Orthorhombic ScAl2BP4 from first principles

ScAl2BP4 was modelled from GaAl2BN4 (Imm2; itself made from BN by substitution) by replacing N by P, then replacing Ga by Sc.

Method
The geometry is from r2SCAN (VASP, 520 eV cutoff) under symmetry constraints. Single-point runs followed with the hybrid HSE06 (VASP). Values from PBEsol (VASP) and the machine-learned potential MACE-MPA-0 follow a separate relaxation.

Computing times, on virtual CPUs of a shared Intel Xeon server
Method | k-points | One run
r2SCAN (VASP) | 10×10×10 | 5 min on 4 CPUs
PBEsol (VASP) | 10×10×10 | 3.8 min on 2 CPUs
HSE06 (VASP) | 8×8×8 | 27 min on 16 CPUs
MACE-MPA-0 | n/a | under 1 s on 1 CPU
One run is the wall time to compute the 8-atom cell from scratch, at fixed geometry with those k-points, plus any analysis of its bands, orbitals and charges, which differs between methods. HSE06 (VASP) takes its exact exchange from every second k-point along each axis.

A machine-learned potential finds that this structure, once disturbed, distorts and gains at least 131 meV per atom. The formation energy's elemental references include orthorhombic P. HSE06 tends to make a metal's bands too wide and its moments too large, so a GGA is often nearer to measurement. The density of states is a broadened average over interpolated bands, and can be 20% or more from the value at the Fermi level itself.

Structure
The crystal is orthorhombic (Imm2). Its primitive cell in extended XYZ format, in Å:
8
Lattice="-3.8161 0 0 0 0 -6.8106 1.9081 -5.9198 -3.4053" pbc="T T T"
B 0 0 -4.013
P 0 -3.368 -4.917
P -1.908 0 -4.882
P -1.908 -2.551 -1.511
P 0 0 -2.229
Al -1.908 -2.372 -3.936
Al 0 -3.548 -7.341
Sc -1.908 0 -0.685

Properties
Formation energy (eV/atom): r2SCAN gives −0.299, PBEsol gives −0.206, MACE-MPA-0 gives −0.288
Volume per atom (Å³): r2SCAN gives 19.23, PBEsol gives 18.67, MACE-MPA-0 gives 18.87
Bulk modulus (GPa): MACE-MPA-0 gives 65
Density of states at E_F (states/eV per atom): r2SCAN gives 0.23, HSE06 gives 0.16, PBEsol gives 0.25

It has no band gap in r2SCAN. It has none in HSE06 either.

Stability
At 0 K, MACE-MPA-0 finds it unstable, with imaginary vibration in a supercell of 32 atoms (down to 30i cm⁻¹).